Relaxed structures: Pb3CdS2Te2

The amount of In in Pb3CdS2Te2 was varied, by putting it in place of one Pb atom (site 3 of 3) in cells of 32 and 16 atoms. In each cell the atoms and the lattice relaxed.

Pb3CdS2Te2 (Pm), relaxed in PBEsol (our DFT code):
{"group": "Pm", "cell": {"a": 7.413, "b": 4.275, "c": 7.443, "beta": 109.21}, "sites": [["Cd", "1b", 0.7088, 0.5, 0.7334], ["Pb", "1a", 0.2853, 0, 0.7612], ["Pb", "1a", 0.7281, 0, 0.2421], ["Pb", "1b", 0.2593, 0.5, 0.2544], ["S", "1a", 0.5222, 0, 0.5256], ["S", "1b", 0.5148, 0.5, 0.9854], ["Te", "1a", 0.9882, 0, 0.9873], ["Te", "1b", 0.9934, 0.5, 0.5105]]}

Pb3CdS2Te2 (Pm), relaxed in vdW-DF2 (VASP):
{"group": "Pm", "cell": {"a": 7.833, "b": 4.511, "c": 7.847, "beta": 108.39}, "sites": [["Cd", "1b", 0.7174, 0.5, 0.6921], ["Pb", "1a", 0.2444, 0, 0.7324], ["Pb", "1a", 0.7636, 0, 0.2889], ["Pb", "1b", 0.247, 0.5, 0.2457], ["S", "1a", 0.5299, 0, 0.5253], ["S", "1b", 0.9826, 0.5, 0.5214], ["Te", "1a", 0.9999, 0, 0.0009], ["Te", "1b", 0.5152, 0.5, 0.9933]]}

Pb3CdS2Te2 (Pm), relaxed in HSE06 (our DFT code):
{"group": "Pm", "cell": {"a": 7.545, "b": 4.332, "c": 7.546, "beta": 108.62}, "sites": [["Cd", "1b", 0.6923, 0.5, 0.7196], ["Pb", "1a", 0.2914, 0, 0.7641], ["Pb", "1a", 0.734, 0, 0.2442], ["Pb", "1b", 0.2432, 0.5, 0.2486], ["S", "1a", 0.5263, 0, 0.5309], ["S", "1b", 0.5223, 0.5, 0.9823], ["Te", "1a", 0.9961, 0, 0.9951], ["Te", "1b", 0.9945, 0.5, 0.5151]]}

Pb3CdS2Te2 (Pm), relaxed in LDA (CP2K):
{"group": "Pm", "cell": {"a": 7.297, "b": 4.235, "c": 7.359, "beta": 109.42}, "sites": [["Cd", "1b", 0.7135, 0.5, 0.7352], ["Pb", "1a", 0.2841, 0, 0.7601], ["Pb", "1a", 0.7281, 0, 0.2417], ["Pb", "1b", 0.2636, 0.5, 0.2545], ["S", "1a", 0.5178, 0, 0.5235], ["S", "1b", 0.5105, 0.5, 0.9872], ["Te", "1a", 0.9889, 0, 0.9897], ["Te", "1b", 0.9935, 0.5, 0.508]]}

In substituting for Pb (site 3 of 3) in Pb3CdS2Te2 (Pm), 8.33% In, relaxed in r2SCAN (our DFT code):
32
Lattice="4.9583 0 7.1072 -7.4931 8.7988 0.039 -7.4931 -8.7988 0.039" pbc="T T T"
Te -7.383 -0.025 0.104
Te -7.383 4.424 0.104
Pb -2.671 -4.463 1.742
Pb -2.693 -0.052 1.698
Pb -2.693 4.451 1.698
Pb -10.164 0.064 1.781
Pb -6.117 2.2 1.926
In -6.402 -6.599 2.029
Pb -6.124 -2.339 2.022
Pb -6.124 6.739 2.022
S -5.086 -8.439 3.459
S -5.086 -4.759 3.459
Te -8.872 -2.191 3.593
Te -1.379 -2.208 3.553
Te -8.749 2.2 3.576
Te -1.552 2.2 3.637
S -4.954 -0.469 3.761
S -4.954 4.868 3.761
Cd -4.103 -6.599 5.323
Pb -7.228 -0.032 5.42
Pb 0.193 -0.004 5.414
Pb -7.228 4.432 5.42
Pb -7.3 -4.396 5.453
Cd -3.905 -2.136 5.525
Cd -3.905 6.535 5.525
Cd -3.636 2.2 5.669
S -5.92 2.2 6.778
Te -2.735 -8.728 6.899
Te -2.735 -4.47 6.899
S 1.222 2.2 6.924
S -6.178 -2.191 7.021
S 1.315 -2.208 6.982

In substituting for Pb (site 3 of 3) in Pb3CdS2Te2 (Pm), 8.33% In, relaxed in PBEsol (our DFT code):
32
Lattice="4.932 0 7.0064 -7.3996 8.542 0.001 -7.3996 -8.542 0.001" pbc="T T T"
Pb -2.613 -4.292 1.686
Pb -10.013 0.021 1.687
Pb -2.616 -0.008 1.687
Pb -2.616 4.279 1.687
Pb -6.084 -2.151 1.798
Pb -6.076 2.135 1.767
Pb -6.084 6.422 1.798
In -6.149 -6.406 1.873
S -4.865 -8.43 3.629
S -4.865 -4.382 3.629
Te -8.703 -2.127 3.565
Te -1.303 -2.144 3.564
Te -8.674 2.135 3.56
Te -1.376 2.135 3.601
S -4.829 -0.12 3.701
S -4.829 4.391 3.701
Cd -3.942 2.135 5.118
Cd -3.943 -6.406 5.17
Cd -3.951 -2.225 5.159
Cd -3.951 6.496 5.159
Pb -7.183 -4.276 5.323
Pb -7.159 -0.004 5.326
Pb 0.216 0.005 5.322
Pb -7.159 4.275 5.326
S -5.948 2.135 6.847
Te -2.553 -8.531 6.888
Te -2.553 -4.282 6.888
S -6.051 -2.14 6.923
S 1.349 -2.131 6.922
S 1.333 2.135 6.919
Te -2.479 -0.01 6.967
Te -2.479 4.281 6.967

In substituting for Pb (site 3 of 3) in Pb3CdS2Te2 (Pm), 8.33% In, relaxed in vdW-DF2 (VASP):
32
Lattice="5.2224 0 7.4134 -7.8488 9.1244 0.0104 -7.8488 -9.1244 0.0104" pbc="T T T"
Te -7.724 -0.034 0.066
Te -7.724 4.596 0.066
Pb -2.789 -0.06 1.801
Pb -2.789 4.622 1.801
Pb -2.78 -4.615 1.87
Pb -10.629 0.053 1.88
Pb -6.464 2.281 1.923
In -6.588 -6.843 2.084
Pb -6.391 -2.442 2.075
Pb -6.391 7.005 2.075
S -5.279 -8.79 3.561
S -5.279 -4.896 3.561
Te -9.242 -2.281 3.673
Te -1.393 -2.281 3.663
Te -9.129 2.281 3.674
Te -1.654 2.281 3.781
S -5.171 -0.55 3.872
S -5.171 5.112 3.872
Cd -4.304 -6.843 5.593
Pb -7.508 -0.027 5.621
Pb -7.508 4.589 5.621
Pb -7.643 -4.549 5.692
Cd -4.124 -2.241 5.708
Pb 0.206 -0.014 5.681
Cd -4.124 6.803 5.708
Cd -3.782 2.281 5.895
S -6.168 2.281 7.012
Te -2.877 -9.096 7.085
Te -2.877 -4.591 7.085
S 1.287 2.281 7.199
S -6.498 -2.264 7.294
S 1.351 -2.298 7.284

In substituting for Pb (site 3 of 3) in Pb3CdS2Te2 (Pm), 8.33% In, relaxed in HSE06 (our DFT code):
32
Lattice="4.9789 0 7.0983 -7.5146 8.7891 0.0322 -7.5146 -8.7891 0.0322" pbc="T T T"
Te -7.399 -0.048 0.1
Te -7.399 4.442 0.1
Pb -2.66 -4.459 1.744
Pb -2.681 -0.064 1.694
Pb -2.681 4.459 1.694
Pb -10.174 0.065 1.777
Pb -6.165 2.197 1.886
In -6.416 -6.592 2.034
Pb -6.144 -2.367 2.014
Pb -6.144 6.762 2.014
S -5.103 -8.428 3.439
S -5.103 -4.756 3.439
Te -1.369 -2.206 3.542
Te -8.883 -2.188 3.574
Te -8.756 2.197 3.561
Te -1.556 2.197 3.638
S -4.966 -0.537 3.735
S -4.966 4.931 3.735
Cd -4.153 -6.592 5.332
Pb -7.322 -4.39 5.439
Pb -7.219 -0.038 5.39
Pb 0.192 -0.004 5.407
Pb -7.219 4.433 5.39
Cd -3.937 -2.157 5.519
Cd -3.937 6.552 5.519
Cd -3.595 2.197 5.712
S -5.905 2.197 6.738
Te -2.75 -8.706 6.854
Te -2.75 -4.478 6.854
S 1.208 2.197 6.915
S -6.204 -2.184 7.022
S 1.311 -2.211 6.99

In substituting for Pb (site 3 of 3) in Pb3CdS2Te2 (Pm), 8.33% In, relaxed in LDA (CP2K):
32
Lattice="4.8483 0 6.9182 -7.2881 8.4609 0.0109 -7.2881 -8.4609 0.0109" pbc="T T T"
Pb -2.572 -4.243 1.672
Pb -9.861 0.013 1.683
Pb -2.584 -0.004 1.672
Pb -2.584 4.234 1.672
In -5.985 -6.346 1.845
Pb -5.978 -2.119 1.783
Pb -5.965 2.115 1.756
Pb -5.978 6.349 1.783
Te -8.572 -2.113 3.523
Te -1.284 -2.118 3.512
Te -8.539 2.115 3.516
Te -1.346 2.115 3.536
S -4.817 -8.333 3.558
S -4.817 -4.358 3.558
S -4.789 -0.115 3.668
S -4.789 4.345 3.668
Cd -3.855 -6.346 5.118
Cd -3.874 -2.201 5.112
Cd -3.88 2.115 5.079
Cd -3.874 6.432 5.112
Pb -7.083 -4.24 5.265
Pb -7.071 -0.01 5.271
Pb 0.205 0.01 5.254
Pb -7.071 4.24 5.271
Te -2.529 -4.238 6.836
S 1.294 -2.111 6.847
Te 4.759 0.008 6.825
S -5.935 2.115 6.814
S 1.29 2.115 6.835
S -5.995 -2.12 6.857
Te -2.443 0.001 6.902
Te -2.443 4.23 6.902

In substituting for Pb (site 3 of 3) in Pb3CdS2Te2 (Pm), 16.7% In, relaxed in r2SCAN (our DFT code):
16
Lattice="-7.4111 4.3959 0.06 7.4111 4.3959 -0.06 2.528 -4.3959 -7.165" pbc="T T T"
Te 2.572 -4.27 -7.149
Te 2.572 -0.126 -7.149
Pb -0.16 0.034 -5.462
Pb 7.251 -0.034 -5.522
Pb 3.85 2.198 -5.315
In -3.775 2.198 -4.951
S -2.482 0.308 -3.596
Te 1.198 2.198 -3.618
Te 8.385 2.198 -3.583
S -2.482 4.088 -3.596
Cd -1.461 2.198 -1.874
Pb 2.738 4.386 -1.776
Pb -4.673 4.406 -1.716
Cd -1.112 6.594 -1.407
S 3.964 2.198 -0.364
S -3.571 2.198 -0.181

In substituting for Pb (site 3 of 3) in Pb3CdS2Te2 (Pm), 16.7% In, relaxed in PBEsol (our DFT code):
16
Lattice="-7.3164 4.332 0.0581 7.3164 4.332 -0.0581 2.4949 -4.332 -7.041" pbc="T T T"
Pb -0.161 0.038 -5.379
Pb 7.155 -0.038 -5.437
Pb 3.856 2.166 -5.206
In -3.702 2.166 -4.912
S -2.43 0.278 -3.538
Te 1.19 2.166 -3.537
Te 8.297 2.166 -3.507
S -2.43 4.054 -3.538
Cd -1.412 2.166 -1.825
Pb 2.683 4.336 -1.755
Pb -4.633 4.328 -1.697
Cd -1.162 6.498 -1.413
S 3.865 2.166 -0.296
S -3.539 2.166 -0.14
Te 0.039 0.122 -0.005
Te 0.039 4.21 -0.005

In substituting for Pb (site 3 of 3) in Pb3CdS2Te2 (Pm), 16.7% In, relaxed in vdW-DF2 (VASP):
16
Lattice="-7.7545 4.5499 0.0213 7.7545 4.5499 -0.0213 2.6055 -4.5499 -7.4394" pbc="T T T"
Pb -0.185 0.016 -5.623
Pb 7.57 -0.016 -5.644
Pb 3.959 2.275 -5.524
In -3.927 2.275 -5.205
S -2.595 0.287 -3.767
Te 1.245 2.275 -3.759
S -2.595 4.263 -3.767
Te 8.75 2.275 -3.681
Cd -1.579 2.275 -1.957
Pb 2.868 4.521 -1.799
Pb -4.887 4.579 -1.778
Cd -1.203 6.825 -1.501
S 4.132 2.275 -0.358
S -3.75 2.275 -0.204
Te 0.038 0.104 -0.023
Te 0.038 4.446 -0.023

In substituting for Pb (site 3 of 3) in Pb3CdS2Te2 (Pm), 16.7% In, relaxed in HSE06 (our DFT code):
16
Lattice="-7.4278 4.3886 0.0453 7.4278 4.3886 -0.0453 2.5196 -4.3886 -7.1521" pbc="T T T"
Te 2.568 -4.244 -7.143
Te 2.568 -0.144 -7.143
Pb 7.273 -0.028 -5.493
Pb -0.155 0.028 -5.447
Pb 3.813 2.194 -5.334
In -3.811 2.194 -4.934
S -2.502 0.314 -3.62
Te 1.197 2.194 -3.608
S -2.502 4.075 -3.62
Te 8.402 2.194 -3.546
Cd -1.505 2.194 -1.898
Pb 2.753 4.371 -1.767
Pb -4.675 4.406 -1.722
Cd -1.098 6.583 -1.361
S 3.984 2.194 -0.351
S -3.581 2.194 -0.183

In substituting for Pb (site 3 of 3) in Pb3CdS2Te2 (Pm), 16.7% In, relaxed in LDA (CP2K):
16
Lattice="-7.2451 4.243 0.0386 7.2451 4.243 -0.0386 2.4528 -4.243 -6.9084" pbc="T T T"
Pb 7.107 -0.02 -5.282
Pb -0.138 0.02 -5.244
Pb 3.783 2.121 -5.125
In -3.508 2.121 -5.002
Te 8.347 2.121 -3.458
S -2.369 0.155 -3.39
Te 1.181 2.121 -3.433
S -2.369 4.088 -3.39
Cd -1.39 2.121 -1.775
Cd 5.903 2.121 -1.715
Pb 2.634 4.254 -1.685
Pb -4.611 4.232 -1.647
S -3.529 2.121 -0.083
S 3.703 2.121 -0.137
Te -0.014 0.038 -0.042
Te -0.014 4.205 -0.042
